Relaxed structures: Cu2CdSnSe4

In Cu2CdSnSe4, every Cd atom was replaced by Ca or Zn. Each began in the structure of Cu2CdSnSe4, and the atoms and the lattice relaxed within its symmetry.

Cu2CdSnSe4 (I-42m), relaxed in PBEsol+D3(BJ) (GPAW):
{"group": "I-42m", "cell": {"a": 5.746, "c": 11.27}, "sites": [["Cd", "2a", 0, 0, 0], ["Cu", "4d", 0, 0.5, 0.25], ["Se", "8i", 0.2465, 0.2465, 0.3582], ["Sn", "2b", 0, 0, 0.5]]}

Cu2CaSnSe4 (I-42m), relaxed in PBE+D3(BJ) (CP2K):
{"group": "I-42m", "cell": {"a": 6.113, "c": 10.953}, "sites": [["Ca", "2a", 0, 0, 0], ["Cu", "4d", 0, 0.5, 0.25], ["Se", "8i", 0.2332, 0.2332, 0.3523], ["Sn", "2b", 0, 0, 0.5]]}

Cu2ZnSnSe4 (I-42m), relaxed in PBE+D3(BJ) (CP2K):
{"group": "I-42m", "cell": {"a": 5.696, "c": 11.395}, "sites": [["Cu", "4d", 0, 0.5, 0.25], ["Se", "8i", 0.2392, 0.2392, 0.8641], ["Sn", "2b", 0, 0, 0.5], ["Zn", "2a", 0, 0, 0]]}

Cu2ZnSnSe4 (I-42m), held on the lattice of Cu2CdSnSe4, relaxed in PBEsol (VASP) (doubtful):
{"group": "I-42m", "cell": {"a": 5.813, "c": 11.405}, "sites": [["Cu", "4d", 0, 0.5, 0.25], ["Se", "8i", 0.2409, 0.2409, 0.8639], ["Sn", "2b", 0, 0, 0.5], ["Zn", "2a", 0, 0, 0]]}

Cu2ZnSnSe4 (I-42m), held on the lattice of Cu2CdSnSe4, relaxed in PBE+D3(BJ) (CP2K):
{"group": "I-42m", "cell": {"a": 5.846, "c": 11.469}, "sites": [["Cu", "4d", 0, 0.5, 0.25], ["Se", "8i", 0.2403, 0.2403, 0.864], ["Sn", "2b", 0, 0, 0.5], ["Zn", "2a", 0, 0, 0]]}
